Relaxed structures: Hf2AlTiC4

One point defect at a time was put into Hf2AlTiC4: Hf-on-Ti antisite; Hf vacancy. The perfect cell has 32 atoms. Its lattice was held, and the atoms relaxed.

A neutral Hf-on-Ti antisite in Hf2AlTiC4 (Pmmm), 32-atom cell, relaxed in LDA (VASP):
{"group": "Fmmm", "cell": {"a": 8.79, "b": 12.624, "c": 12.677}, "sites": [["Al", "8c", 0, 0.25, 0.25], ["Al", "8i", 0, 0, 0.2517], ["C", "8d", 0.25, 0, 0.25], ["C", "8e", 0.25, 0.25, 0], ["C", "8f", 0.25, 0.25, 0.25], ["C", "8g", 0.245, 0, 0.5], ["C", "16m", 0, 0.1245, 0.38], ["C", "16m", 0, 0.1288, 0.1237], ["Hf", "4a", 0, 0, 0], ["Hf", "32p", 0.2488, 0.1255, 0.3735], ["Ti", "4b", 0, 0, 0.5], ["Ti", "8h", 0, 0.2488, 0.5]]}

A neutral Hf vacancy in Hf2AlTiC4 (Pmmm), 32-atom cell, relaxed in LDA (VASP):
{"group": "Fmm2", "cell": {"a": 8.79, "b": 12.624, "c": 12.677}, "sites": [["Al", "16e", 0.2466, 0.1217, 0.2541], ["C", "8b", 0.25, 0.25, 0.1186], ["C", "8b", 0.25, 0.25, 0.3803], ["C", "8c", 0, 0.1239, 0.7507], ["C", "8c", 0, 0.1251, 0.9993], ["C", "8c", 0, 0.1289, 0.246], ["C", "8c", 0, 0.1296, 0.5037], ["C", "8d", 0.2458, 0, 0.8778], ["C", "8d", 0.25, 0, 0.1185], ["Hf", "4a", 0, 0, 0.1303], ["Hf", "4a", 0, 0, 0.6228], ["Hf", "4a", 0, 0, 0.8748], ["Hf", "8c", 0, 0.2459, 0.3736], ["Hf", "8c", 0, 0.2497, 0.6256], ["Ti", "16e", 0.2484, 0.1233, 0.4984]]}
